Ni7AgAu4In4 (P-43m)

This crystal was derived from Ni2AuIn (Fm-3m) by replacing 12.5% of the Ni by Ag in an ordered pattern.

The geometry is from r2SCAN (VASP, 450 eV cutoff) under symmetry constraints. Single-point runs followed with the hybrid HSE06 (VASP).

Computing times, on virtual CPUs of a shared Intel Xeon server
Method | k-points | One run
r2SCAN (VASP) | 6×6×6 | 3.6 min on 8 CPUs
HSE06 (VASP) | 6×6×6 | 65 min on 16 CPUs
One run is the wall time to compute the 16-atom cell from scratch, at fixed geometry with those k-points, plus any analysis of its bands, orbitals and charges, which differs between methods. HSE06 (VASP) takes its exact exchange from every second k-point along each axis.

A machine-learned potential finds that this structure, once disturbed, distorts and gains at least 10 meV per atom. In a related crystal, the refractive index at 589 nm still moved on a denser k-mesh. The properties listed below are for a state with no moment on Ni. Optical values are for the mean permittivity over polarisations, from direct transitions, broadened by 0.1 eV or more, and lack excitons, local fields and phonons. They have a k-mesh of their own (8×8×8), which can leave them a few per cent off. Free electrons have Gaussian fillings of 0.2 eV here, and an assumed damping of 0.1 eV. In tests on known metals, the reflectance of orange or red light was typically 5 points off, but up to 30 in coloured ones such as copper and gold. In tests on known crystals, the index and extinction at 193 nm were typically 0.1 off, and at times 0.6. HSE06 tends to make a metal's bands too wide and its moments too large, so a GGA is often nearer to measurement. The density of states is a broadened average over interpolated bands, and can be 20% or more from the value at the Fermi level itself.

Cubic, P-43m (No. 215), with a = 6.198 Å
Ag 1b (1/2, 1/2, 1/2)
Ni 3d (0, 0, 1/2), 1a (0, 0, 0), 3c (0, 1/2, 1/2)
In 4e (0.243, 0.243, 0.243)
Au 4e (0.244, 0.244, 0.756)

Property | r2SCAN | HSE06
Formation energy (eV/atom) | −0.063 | n/a
Volume per atom (Å³) | 14.88 | n/a
Reflectance at 589 nm (%) | 48.1 | n/a
Refractive index at 589 nm | 2.34 | n/a
Extinction coefficient at 193 nm | 1.93 | n/a
Density of states within 0.4 eV of E_F (states/eV per atom) | 0.58 | 0.38

It has no band gap in r2SCAN, and the states at the Fermi level are mainly Ni d. It has none in HSE06 either.